Relaxed structures: Hf2InC

Films of Hf2InC with (11-20) faces were cut to different thicknesses. Each has the bulk's composition, and bare surfaces. Indices refer to the conventional cell of the ordered crystal (R3m). The in-plane lattice was held at the bulk's, and all atoms relaxed.

The (11-20) surface of Hf2InC (R3m), 4.9 Å film, relaxed in r2SCAN:
12
Lattice="7.6875 -0.0002 0 -1.4206 5.545 0 0 0 16.2807" pbc="T T F"
In 5.004 0.508 6.539
Hf 2.103 1.302 6.536
Hf -0.664 2.838 6.571
C -0.055 4.871 6.607
C 0.702 2.104 8.14
In 4.282 3.129 8.14
Hf 1.462 4.314 8.14
Hf 6.187 5.5 8.14
In 5.004 0.508 9.741
Hf 2.103 1.302 9.745
Hf -0.664 2.838 9.71
C -0.055 4.871 9.674

The (11-20) surface of Hf2InC (R3m), 4.9 Å film, relaxed in PBEsol:
12
Lattice="7.6347 0.0006 0 -1.4103 5.5047 0 0 0 16.2807" pbc="T T F"
In 4.966 0.482 6.549
Hf 2.088 1.319 6.551
Hf -0.669 2.81 6.595
C -0.046 4.842 6.611
C 0.71 2.09 8.14
In 4.249 3.108 8.14
Hf 1.454 4.28 8.14
Hf 6.147 5.458 8.14
In 4.966 0.482 9.731
Hf 2.088 1.319 9.73
Hf -0.669 2.81 9.686
C -0.046 4.842 9.67

The (11-20) surface of Hf2InC (R3m), 6.6 Å film, relaxed in r2SCAN:
16
Lattice="7.6875 -0.0002 0 -1.4206 5.545 0 0 0 17.9211" pbc="T T F"
Hf -0.662 2.845 6.523
Hf 2.115 1.287 6.551
C -0.068 4.87 6.628
In 5.012 0.498 6.752
In 4.282 3.17 7.941
C 0.685 2.106 8.058
Hf 1.437 4.303 8.18
Hf 6.228 5.493 8.184
Hf 2.147 1.53 9.741
Hf 6.938 2.72 9.737
C -0.025 4.879 9.863
In 4.992 0.397 9.98
In 4.302 3.27 11.169
C 0.642 2.097 11.293
Hf 0.048 0.073 11.398
Hf 1.405 4.059 11.37

The (11-20) surface of Hf2InC (R3m), 6.6 Å film, relaxed in PBEsol:
16
Lattice="7.6347 0.0006 0 -1.4103 5.5047 0 0 0 17.9211" pbc="T T F"
Hf 2.095 1.301 6.564
Hf -0.667 2.815 6.558
C -0.053 4.836 6.628
In 4.971 0.489 6.768
In 4.252 3.142 7.96
C 0.689 2.093 8.08
Hf 1.426 4.266 8.182
Hf 6.187 5.454 8.19
Hf 2.132 1.514 9.739
Hf 6.892 2.702 9.731
C -0.016 4.845 9.841
In 4.957 0.39 9.961
In 4.266 3.241 11.153
C 0.652 2.084 11.293
Hf 0.038 0.063 11.363
Hf 1.39 4.053 11.357

The (11-20) surface of Hf2InC (R3m), 8.2 Å film, relaxed in r2SCAN:
20
Lattice="7.6875 -0.0002 0 -1.4206 5.545 0 0 0 19.5615" pbc="T T F"
Hf -0.651 2.844 6.527
Hf 2.105 1.304 6.552
C -0.066 4.875 6.622
In 5.011 0.472 6.689
C 0.673 2.115 8.085
In 4.284 3.147 8.054
Hf 1.436 4.309 8.151
Hf 6.225 5.51 8.164
In 5.023 0.33 9.781
Hf 2.131 1.516 9.781
Hf 6.971 2.758 9.781
C -0.033 4.901 9.781
Hf 1.436 4.309 11.411
Hf 6.225 5.51 11.397
C 0.673 2.115 11.477
In 4.284 3.147 11.508
In 5.011 0.472 12.872
C -0.066 4.875 12.939
Hf 2.105 1.304 13.009
Hf -0.651 2.844 13.034

The (11-20) surface of Hf2InC (R3m), 8.2 Å film, relaxed in PBEsol:
20
Lattice="7.6347 0.0006 0 -1.4103 5.5047 0 0 0 19.5615" pbc="T T F"
Hf 2.09 1.318 6.576
Hf -0.665 2.813 6.577
C -0.055 4.844 6.63
In 4.97 0.459 6.713
C 0.679 2.102 8.112
In 4.253 3.118 8.065
Hf 1.427 4.276 8.155
Hf 6.183 5.469 8.168
In 4.993 0.318 9.781
Hf 2.121 1.506 9.781
Hf 6.92 2.742 9.781
C -0.024 4.871 9.781
C 0.679 2.102 11.45
Hf 1.427 4.276 11.407
Hf 6.183 5.469 11.394
In 4.253 3.118 11.497
In 4.97 0.459 12.848
C -0.055 4.844 12.932
Hf 2.09 1.318 12.986
Hf -0.665 2.813 12.984

The (11-20) surface of Hf2InC (R3m), 9.8 Å film, relaxed in r2SCAN:
24
Lattice="7.6875 -0.0002 0 -1.4206 5.545 0 0 0 21.2018" pbc="T T F"
Hf 2.107 1.296 6.521
Hf -0.672 2.855 6.51
C -0.052 4.873 6.626
In 5.005 0.476 6.721
In 4.28 3.156 7.939
C 0.672 2.115 8.054
Hf 1.437 4.307 8.164
Hf 6.221 5.51 8.167
Hf 2.136 1.513 9.752
Hf 6.974 2.757 9.765
C -0.032 4.903 9.795
In 5.022 0.323 9.919
In 4.311 3.095 11.283
C 0.679 2.131 11.407
Hf 1.425 4.285 11.449
Hf 6.264 5.529 11.437
Hf 2.147 1.535 13.038
Hf 6.932 2.737 13.035
C -0.038 4.888 13.148
In 4.99 0.384 13.262
In 4.294 3.249 14.481
C 0.658 2.101 14.576
Hf 0.039 0.082 14.692
Hf 1.396 4.069 14.68

The (11-20) surface of Hf2InC (R3m), 9.8 Å film, relaxed in PBEsol:
24
Lattice="7.6347 0.0006 0 -1.4103 5.5047 0 0 0 21.2018" pbc="T T F"
Hf 2.09 1.313 6.555
Hf -0.685 2.824 6.569
C -0.042 4.843 6.633
In 4.963 0.467 6.752
In 4.249 3.13 7.976
C 0.678 2.103 8.088
Hf 1.425 4.274 8.173
Hf 6.182 5.467 8.178
Hf 2.122 1.502 9.757
Hf 6.924 2.736 9.766
C -0.022 4.868 9.802
In 4.99 0.314 9.916
In 4.285 3.066 11.285
C 0.683 2.116 11.4
Hf 1.417 4.255 11.445
Hf 6.219 5.488 11.435
Hf 2.13 1.522 13.029
Hf 6.887 2.715 13.024
C -0.028 4.855 13.113
In 4.954 0.378 13.226
In 4.258 3.219 14.45
Hf 0.02 0.072 14.632
C 0.663 2.09 14.568
Hf 1.385 4.066 14.646
